CuScAl4O8 (R3m)

CuScAl4O8 was built from CuGa5O8 (F-43m) by replacing 80% of the Ga by Al in an ordered pattern, then replacing Ga by Sc.

The geometry is from HSE06 (our DFT code, 420 eV cutoff) under symmetry constraints. Single-point runs followed with RPA@r2SCAN (VASP). Values from r2SCAN (our DFT code) follow a separate relaxation.

Computing times, on virtual CPUs of a shared AMD EPYC server
Method | k-points | One run
HSE06 (our DFT code) | 5×5×5 | 62 s on 2 CPUs
r2SCAN (our DFT code) | 5×5×5 | 36 s on 1 CPU
r2SCAN+D3(BJ) (our DFT code) | 5×5×5 | 18 s on 1 CPU
TM (VASP) | 5×5×5 | not given
HSEsol (our DFT code) | 3×3×3 | 46 s on 1 CPU
RPA@r2SCAN (VASP) | n/a | not given
One run is the wall time to compute the 14-atom cell from scratch, at fixed geometry with those k-points, plus any analysis of its bands, orbitals and charges, which differs between methods. Semilocal runs correct the energies, forces and stresses of HSEsol (our DFT code) for a coarse k-mesh, and a single run's time leaves them out. The RPA's time for a cell covers about twenty starts of its program, on the primitive cell and several k-meshes, which count as one run.

The RPA's numerical error is about 5 meV per atom in a crystal with a clear gap and 15 in one without, or at times three times that, so it doesn't resolve smaller differences.

The crystal is trigonal (R3m). Its primitive cell in POSCAR format:
CuScAl4O8
1.0
0 4.0261 4.0261
4.0261 0 4.0261
4.1541 4.1541 -0.128
O Cu Al Sc
8 1 4 1
Direct
0.6277 0.1441 0.6006
0.6181 0.6181 0.1456
0.6277 0.6277 0.6006
0.1441 0.6277 0.6006
0.1257 0.5817 0.167
0.1416 0.1416 0.5751
0.1257 0.1257 0.167
0.5817 0.1257 0.167
0.0089 0.0089 0.9733
0.7533 0.7533 0.7402
0.3707 0.885 0.3736
0.3707 0.3707 0.3736
0.885 0.3707 0.3736
0.3692 0.3692 0.8924

At 0 K, HSE06 finds no imaginary vibration at the zone centre.

Band gap (eV): HSE06 gives 2.89, r2SCAN gives 1.65
Formation energy (eV/atom): HSE06 gives −2.837, r2SCAN gives −2.959, RPA@r2SCAN gives −3.043
Volume per atom (Å³): HSE06 gives 9.77, r2SCAN gives 9.76
Harmonic-mean electron mass (m_e): r2SCAN gives 0.467

In HSE06 the gap is nearly direct.